Relaxed structures: In3AlAs2Sb2

In In3AlAs2Sb2, every Sb atom was replaced by P or Bi. Each began in the structure of In3AlAs2Sb2, and the atoms and the lattice relaxed within its symmetry.

In3AlAs2P2 (P3m1), relaxed in r2SCAN:
{"group": "P3m1", "cell": {"a": 4.16, "c": 13.699}, "sites": [["Al", "1b", "1/3", "2/3", 0.9996], ["As", "1b", "1/3", "2/3", 0.179], ["As", "1c", "2/3", "1/3", 0.9448], ["In", "1b", "1/3", "2/3", 0.5006], ["In", "1c", "2/3", "1/3", 0.2509], ["In", "1c", "2/3", "1/3", 0.751], ["P", "1b", "1/3", "2/3", 0.6876], ["P", "1c", "2/3", "1/3", 0.4374]]}

In3AlAs2P2 (P3m1), relaxed in PBEsol:
{"group": "P3m1", "cell": {"a": 4.146, "c": 13.64}, "sites": [["Al", "1b", "1/3", "2/3", 0.9992], ["As", "1b", "1/3", "2/3", 0.1794], ["As", "1c", "2/3", "1/3", 0.9445], ["In", "1b", "1/3", "2/3", 0.5006], ["In", "1c", "2/3", "1/3", 0.2514], ["In", "1c", "2/3", "1/3", 0.7506], ["P", "1b", "1/3", "2/3", 0.6876], ["P", "1c", "2/3", "1/3", 0.4378]]}

In3AlAs2Bi2 (P3m1), unstable to distortion according to a learned potential, relaxed in PBEsol:
{"group": "P3m1", "cell": {"a": 4.426, "c": 14.746}, "sites": [["Al", "1b", "1/3", "2/3", 0.0007], ["As", "1b", "1/3", "2/3", 0.1687], ["As", "1c", "2/3", "1/3", 0.9589], ["Bi", "1b", "1/3", "2/3", 0.6972], ["Bi", "1c", "2/3", "1/3", 0.4207], ["In", "1b", "1/3", "2/3", 0.5021], ["In", "1c", "2/3", "1/3", 0.223], ["In", "1c", "2/3", "1/3", 0.7797]]}

In3AlAs2Bi2 (P3m1), held on the lattice of In3AlAs2Sb2, relaxed in r2SCAN:
{"group": "P3m1", "cell": {"a": 4.389, "c": 14.519}, "sites": [["Al", "1b", "1/3", "2/3", 0.0008], ["As", "1b", "1/3", "2/3", 0.1692], ["As", "1c", "2/3", "1/3", 0.9587], ["Bi", "1b", "1/3", "2/3", 0.697], ["Bi", "1c", "2/3", "1/3", 0.4212], ["In", "1b", "1/3", "2/3", 0.5017], ["In", "1c", "2/3", "1/3", 0.224], ["In", "1c", "2/3", "1/3", 0.7784]]}

In3AlAs2Bi2 (P3m1), held on the lattice of In3AlAs2Sb2, relaxed in PBEsol:
{"group": "P3m1", "cell": {"a": 4.374, "c": 14.427}, "sites": [["Al", "1b", "1/3", "2/3", 0.9994], ["As", "1b", "1/3", "2/3", 0.169], ["As", "1c", "2/3", "1/3", 0.9607], ["Bi", "1b", "1/3", "2/3", 0.6974], ["Bi", "1c", "2/3", "1/3", 0.4201], ["In", "1b", "1/3", "2/3", 0.5019], ["In", "1c", "2/3", "1/3", 0.222], ["In", "1c", "2/3", "1/3", 0.7803]]}
